Computed properties of InGa2Sb3 (Imm2)

The starting structure is that of GaSb (F-43m), with 1/3 of the Ga replaced by In in one ordered arrangement.

How was it computed?
The geometry is from PBE (VASP, 450 eV cutoff) under symmetry constraints. Values from the machine-learned potential PET-MAD-S 1.6 follow a separate relaxation.

Computing times, on virtual CPUs of a shared server
Method | k-points | One run
PBE (VASP) | 6×6×6 | 4.4 min on 1 CPU
PET-MAD-S 1.6 | n/a | under 1 s on 1 CPU
One run is the wall time to compute the 6-atom cell from scratch, at fixed geometry with those k-points, plus any analysis of its bands, orbitals and charges, which differs between methods.

Where are the atoms?
The crystal is orthorhombic (Imm2). Its primitive cell in fractional coordinates:
a, b, c = 4.492, 6.357, 7.781 Å; α, β, γ = 65.89°, 106.78°, 90°
Ga 0.3313 0.6686 0.6626
Ga 0.6687 0.3312 0.3374
In 0 0.9994 0
Sb 0.8263 0.9128 0.6526
Sb 0.1737 0.5654 0.3474
Sb 0.5 0.2727 0

In has 4 Sb at 2.84 to 2.87 Å; Ga has 4 Sb at 2.69 to 2.71 Å.

What does the calculation predict?
Property | PBE | PET-MAD-S 1.6
Formation energy (eV/atom) | −0.141 | −0.227
Volume per atom (Å³) | 32.07 | 30.85
Bulk modulus (GPa) | 42 | 45
Highest TO phonon at Γ (cm⁻¹) | 203 | 213

It has no band gap in PBE.

What is known of its stability?
At 0 K, PBE finds no imaginary vibration at the zone centre.